Crystal record: IrCo2Ni (R-3m)

IrCo2Ni was modelled from FeCo2Ni (R-3m; itself made from Fe by substitution) by replacing Fe by Ir.

Structure relaxed by PBE in the program VASP. Relaxed separately: the machine-learned potential PET-OMat-S.

Computing times, on virtual CPUs of a shared server
Method | k-points | One run
PBE (VASP) | 16×16×16 | 3.2 min on 4 CPUs
r2SCAN+rVV10 (VASP) | 16×16×16 | 24 min on 6 CPUs
PET-OMat-S | n/a | under 1 s on 1 CPU
One run is the wall time to compute the 4-atom cell from scratch, at fixed geometry with those k-points, plus any analysis of its bands, orbitals and charges, which differs between methods.

The plasma energy is the unscreened one, from the bands' slopes on the Fermi surface, which was sampled on a fine grid of its own, and not on the k-mesh. It is not the plasmon's energy, which is shifted by transitions between bands. Among metals that have been measured, Drude fits to optical data mostly come within 10% of such values for simple and noble metals. They are up to about 40% lower for transition metals and their compounds, and lower still for strongly correlated ones. The mean over directions is a root mean square. Spin-orbit coupling can matter with Ir: in tests on metals with 5d elements, it lowered the plasma energy by 5% typically and 17% at most. Bulk IrCo2Ni was computed with parallel spins. At its relaxed geometry under PBE, the lower of two antiparallel starts ends about 15 meV per magnetic atom lower, so the moment, gap and stability given are not the ground state's.

The crystal is trigonal (R-3m). Its primitive cell in fractional coordinates:
a, b, c = 2.61, 2.61, 8.399 Å; α, β, γ = 98.94°, 98.94°, 60°
Ir 0.5 0.5 0.5
Co 0.7467 0.7467 0.2402
Co 0.2533 0.2533 0.7598
Ni 0 0 0

At 0 K, PET-OMat-S finds no imaginary vibration in a supercell of 64 atoms. In PBE it is unstable against its elements.

Property | PBE | PET-OMat-S
Formation energy (eV/atom) | 0.081 | 0.074
Spin moment per atom (μB) | 1.14 | n/a
Volume per atom (Å³) | 12.18 | 12.11
Drude plasma energy (mean over directions), in eV | 6.07 | n/a

It has no band gap in PBE, and the states at the Fermi level are mainly Co d, Ni d and Ir d.